Relaxed structures: Ti9InAl2

One point defect at a time was put into Ti9InAl2: Al vacancy; Ti vacancy (site 2 of 4). The perfect cell has 24 atoms. Its lattice was held, and the atoms relaxed.

Ti9InAl2 (P4/mmm), relaxed in r2SCAN (VASP):
{"group": "P4/mmm", "cell": {"a": 4.08, "c": 12.242}, "sites": [["Al", "2h", 0.5, 0.5, 0.336], ["In", "1c", 0.5, 0.5, 0], ["Ti", "1a", 0, 0, 0], ["Ti", "2e", 0, 0.5, 0.5], ["Ti", "2g", 0, 0, 0.336], ["Ti", "4i", 0, 0.5, 0.174]]}

Ti9InAl2 (P4/mmm), relaxed in PBEsol (VASP):
{"group": "P4/mmm", "cell": {"a": 4.036, "c": 12.111}, "sites": [["Al", "2h", 0.5, 0.5, 0.336], ["In", "1c", 0.5, 0.5, 0], ["Ti", "1a", 0, 0, 0], ["Ti", "2e", 0, 0.5, 0.5], ["Ti", "2g", 0, 0, 0.336], ["Ti", "4i", 0, 0.5, 0.1738]]}

A neutral Al vacancy in Ti9InAl2 (P4/mmm), 24-atom cell, relaxed in r2SCAN (VASP):
{"group": "I4mm", "cell": {"a": 5.77, "c": 24.483}, "sites": [["Al", "2a", 0, 0, 0.3308], ["Al", "2a", 0, 0, 0.6683], ["Al", "2a", 0, 0, 0.8309], ["In", "2a", 0, 0, 0.0015], ["In", "2a", 0, 0, 0.5001], ["Ti", "4b", 0, 0.5, 0.0014], ["Ti", "4b", 0, 0.5, 0.1679], ["Ti", "4b", 0, 0.5, 0.3312], ["Ti", "8c", 0.2463, 0.2463, 0.5873], ["Ti", "8c", 0.2492, 0.2492, 0.9129], ["Ti", "8c", 0.2494, 0.2494, 0.7497]]}

A neutral Al vacancy in Ti9InAl2 (P4/mmm), 24-atom cell, relaxed in PBEsol (VASP):
{"group": "I4mm", "cell": {"a": 5.707, "c": 24.223}, "sites": [["Al", "2a", 0, 0, 0.3309], ["Al", "2a", 0, 0, 0.6684], ["Al", "2a", 0, 0, 0.8305], ["In", "2a", 0, 0, 0.0014], ["In", "2a", 0, 0, 0.5004], ["Ti", "4b", 0, 0.5, 0.0014], ["Ti", "4b", 0, 0.5, 0.1679], ["Ti", "4b", 0, 0.5, 0.3312], ["Ti", "8c", 0.2475, 0.2475, 0.5876], ["Ti", "8c", 0.2489, 0.2489, 0.2493], ["Ti", "8c", 0.2489, 0.2489, 0.9129]]}

A neutral Ti vacancy (site 2 of 4) in Ti9InAl2 (P4/mmm), 24-atom cell, relaxed in r2SCAN (VASP):
{"group": "Fmmm", "cell": {"a": 8.16, "b": 8.16, "c": 24.483}, "sites": [["Al", "16m", 0, 0.2492, 0.0812], ["In", "8c", 0, 0.25, 0.25], ["Ti", "4b", 0, 0, 0.5], ["Ti", "8d", 0.25, 0, 0.25], ["Ti", "8e", 0.25, 0.25, 0], ["Ti", "8i", 0, 0, 0.1641], ["Ti", "8i", 0, 0, 0.3372], ["Ti", "16j", 0.25, 0.25, 0.1609], ["Ti", "16n", 0.2455, 0, 0.4187]]}

A neutral Ti vacancy (site 2 of 4) in Ti9InAl2 (P4/mmm), 24-atom cell, relaxed in PBEsol (VASP):
{"group": "Fmmm", "cell": {"a": 8.071, "b": 8.071, "c": 24.223}, "sites": [["Al", "16m", 0, 0.2474, 0.0809], ["In", "8c", 0, 0.25, 0.25], ["Ti", "4b", 0, 0, 0.5], ["Ti", "8d", 0.25, 0, 0.25], ["Ti", "8e", 0.25, 0.25, 0], ["Ti", "8i", 0, 0, 0.1643], ["Ti", "8i", 0, 0, 0.3372], ["Ti", "16j", 0.25, 0.25, 0.1611], ["Ti", "16n", 0.2449, 0, 0.4189]]}
